Dy2La3CoPb3 (P63/mcm)

The starting structure is that of La5ZnPb3 (P63/mcm), with the La on one of its sites replaced by Dy, and Zn replaced by Co.

Method
VASP relaxed the atoms and the lattice in PBE, with PBE PAW potentials (Co, La, Dy_3, Pb_d), a 520 eV cutoff, Gaussian smearing of 0.1 eV and 3×3×4 k-points along the computed cell's own vectors. The spins are collinear and spin–orbit coupling is left out, so no moment has an orbital part. An atom's moment is the part within a sphere round it, so the atoms' moments needn't add up to the cell's.

Computing times, on virtual CPUs of a shared Intel Xeon server
Method | k-points | Work | Runs | Total CPU time
PBE (VASP) | 3×3×4 | 1 cell of 18 atoms, relaxed | 3 | 3.3 h
A total includes any relaxation, mostly from another method's geometry, and further runs for band edges, spin states, other properties or references, whose cells and meshes can differ.

The 4f electrons of Dy are frozen in the core, as in Dy³⁺, so no computed moment includes theirs. By Hund's rules the free ion has 10 μB, from spin and orbit together, and a crystal's field can lower that. The PBE formation energy is against the pure elements, each relaxed by the same method, and has no fitted corrections. In a test on known compounds, such values lay typically 0.05 eV per atom from measured enthalpies, and over 0.18 in one case of ten. It doesn't show whether the crystal is stable against other compounds.

Results
Property | Method and value
Net spin moment of the 18-atom cell, without the 4f electrons of Dy | PBE gives 0.00 μB
Formation energy | PBE gives −0.469 eV/atom
Volume | PBE gives 29.96 Å³ per atom

In PBE the state given has no atom with a moment of 0.1 μB or more, and no gap or one of under 0.1 eV. Its spins started with sizes of 2.5 μB on Co. The crystal was first relaxed from a start with parallel spins, and one other pattern of signs was then tried at that geometry. That ended with much the same moments as the first. An order that wasn't tried may lie lower. The relaxation kept the symmetry of the atoms and their starting spins. Any distortions of under 0.02 Å were then averaged out.

Structure
The crystal is hexagonal (P63/mcm). Its 18-atom cell in JSON:
{"lattice_angstrom": [[9.5406, 0.0, 0.0], [-4.7703, 8.2624, 0.0], [0.0, 0.0, 6.8421]], "species": ["Co", "Co", "La", "La", "La", "La", "La", "La", "Dy", "Dy", "Dy", "Dy", "Pb", "Pb", "Pb", "Pb", "Pb", "Pb"], "fractional": [[0.0, 0.0, 0.0], [0.0, 0.0, 0.5], [0.7669, 0.0, 0.75], [0.0, 0.7669, 0.75], [0.2331, 0.2331, 0.75], [0.2331, 0.0, 0.25], [0.0, 0.2331, 0.25], [0.7669, 0.7669, 0.25], [0.3333, 0.6667, 0.0], [0.6667, 0.3333, 0.0], [0.6667, 0.3333, 0.5], [0.3333, 0.6667, 0.5], [0.4105, 0.0, 0.75], [0.0, 0.4105, 0.75], [0.5895, 0.5895, 0.75], [0.5895, 0.0, 0.25], [0.0, 0.5895, 0.25], [0.4105, 0.4105, 0.25]]}

Spin moments in μB, without the 4f electrons of Dy, in the same order of atoms:
PBE: 0.00 0.00 0.00 0.00 0.00 0.00 0.00 0.00 0.00 0.00 0.00 0.00 0.00 0.00 0.00 0.00 0.00 0.00